Relaxed structures: Si2CGe

Films of Si2CGe with (100) faces were cut to different thicknesses. Each has the bulk's composition, and bare surfaces. Indices refer to the conventional cell of the ordered crystal (Pmn21). The in-plane lattice was held at the bulk's, and all atoms relaxed.

Si2CGe (Pmn21), relaxed in PBEsol:
{"group": "Pmn2_1", "cell": {"a": 3.379, "b": 7.147, "c": 4.864}, "sites": [["C", "2a", 0, 0.4068, 0.9956], ["Ge", "2a", 0, 0.8631, 0.9863], ["Si", "2a", 0, 0.1715, 0.8105], ["Si", "2a", 0, 0.5905, 0.7076]]}

The (100) surface of Si2CGe (Pmn21), 5.1 Å film, relaxed in PBEsol:
12
Lattice="7.147 0 0 0 4.8642 0 0 0 16.3807" pbc="T T F"
Ge 0.937 2.587 5.856
C 4.272 2.221 6.704
Si 2.74 1.246 6.827
Si 6.007 1.682 6.823
Si 4.242 3.372 8.19
Si 1.34 3.475 8.19
Ge 6.346 4.591 8.19
C 2.816 4.708 8.19
Si 2.74 1.246 9.553
Si 6.007 1.682 9.557
C 4.272 2.221 9.677
Ge 0.937 2.587 10.525

The (100) surface of Si2CGe (Pmn21), 6.8 Å film, relaxed in PBEsol:
16
Lattice="7.147 0 0 0 4.8642 0 0 0 18.071" pbc="T T F"
Ge 0.978 2.623 5.942
Si 5.963 1.713 6.772
C 4.237 2.232 6.761
Si 2.735 1.238 6.937
Ge 6.259 4.637 7.995
Si 4.232 3.419 8.156
Si 1.279 3.688 8.172
C 2.849 4.771 8.259
C 4.298 2.339 9.812
Si 2.915 0.987 9.915
Si 5.868 1.256 9.899
Ge 0.888 2.205 10.076
Si 4.412 3.67 11.134
Si 1.184 4.145 11.299
C 2.91 4.664 11.31
Ge 6.169 0.191 12.129

The (100) surface of Si2CGe (Pmn21), 8.5 Å film, relaxed in PBEsol:
20
Lattice="7.147 0 0 0 4.8642 0 0 0 19.7614" pbc="T T F"
Ge 0.996 2.562 5.835
Si 5.973 1.757 6.805
C 4.25 2.284 6.78
Si 2.767 1.28 6.949
Si 1.289 3.707 8.002
Ge 6.261 4.667 8.044
Si 4.238 3.412 8.233
C 2.862 4.767 8.262
Si 2.863 0.95 9.881
Si 5.918 1.41 9.881
Ge 0.951 2.346 9.881
C 4.24 2.358 9.881
Si 4.238 3.412 11.528
C 2.862 4.767 11.5
Ge 6.261 4.667 11.717
Si 1.289 3.707 11.76
Si 2.767 1.28 12.813
Si 5.973 1.757 12.956
C 4.25 2.284 12.981
Ge 0.996 2.562 13.926

The (100) surface of Si2CGe (Pmn21), 10.1 Å film, relaxed in PBEsol:
24
Lattice="7.147 0 0 0 4.8642 0 0 0 21.4517" pbc="T T F"
Ge 0.941 2.564 5.898
Si 5.916 1.745 6.85
C 4.194 2.298 6.836
Si 2.708 1.295 6.999
Ge 6.231 4.611 7.959
Si 1.277 3.707 8.069
Si 4.179 3.445 8.267
C 2.814 4.798 8.32
Si 5.919 1.479 9.695
C 4.219 2.347 9.895
Si 2.862 0.958 9.959
Ge 0.948 2.37 9.979
Si 4.285 3.39 11.493
Ge 6.199 4.802 11.472
C 2.928 4.779 11.556
Si 1.228 3.911 11.757
C 4.333 2.366 13.132
Si 2.968 1.013 13.185
Si 5.87 1.275 13.383
Ge 0.916 2.179 13.493
Si 4.439 3.727 14.453
Si 1.231 4.177 14.602
C 2.954 4.73 14.616
Ge 6.206 0.132 15.554
